Relaxed structures: BaPtSb

One point defect at a time was put into BaPtSb: Sb vacancy; Sb interstitial. The perfect cell has 24 atoms. Its lattice was held, and the atoms relaxed.

A neutral Sb vacancy in BaPtSb (P-6m2), 24-atom cell, relaxed in PBEsol (VASP):
{"group": "P-6m2", "cell": {"a": 9.075, "c": 9.766}, "sites": [["Ba", "2i", "2/3", "1/3", 0.2495], ["Ba", "6n", 0.1641, 0.3282, 0.2458], ["Pt", "1c", "1/3", "2/3", 0], ["Pt", "1d", "1/3", "2/3", 0.5], ["Pt", "3j", 0.3538, 0.1769, 0], ["Pt", "3k", 0.3345, 0.1673, 0.5], ["Sb", "1b", 0, 0, 0.5], ["Sb", "3j", 0.0079, 0.5039, 0], ["Sb", "3k", 0.0019, 0.501, 0.5]]}

A neutral Sb interstitial in BaPtSb (P-6m2), 24-atom cell, relaxed in PBEsol (VASP):
{"group": "P3m1", "cell": {"a": 9.075, "c": 9.766}, "sites": [["Ba", "1b", "1/3", "2/3", 0.0378], ["Ba", "1b", "1/3", "2/3", 0.505], ["Ba", "3d", 0.3315, 0.1658, 0.0113], ["Ba", "3d", 0.3742, 0.1871, 0.5112], ["Pt", "1a", 0, 0, 0.2096], ["Pt", "1a", 0, 0, 0.4773], ["Pt", "3d", 0.0012, 0.5006, 0.2636], ["Pt", "3d", 0.5038, 0.0077, 0.7502], ["Sb", "1a", 0, 0, 0.7357], ["Sb", "1c", "2/3", "1/3", 0.2377], ["Sb", "1c", "2/3", "1/3", 0.7892], ["Sb", "3d", 0.1631, 0.3262, 0.2707], ["Sb", "3d", 0.1815, 0.363, 0.7789]]}
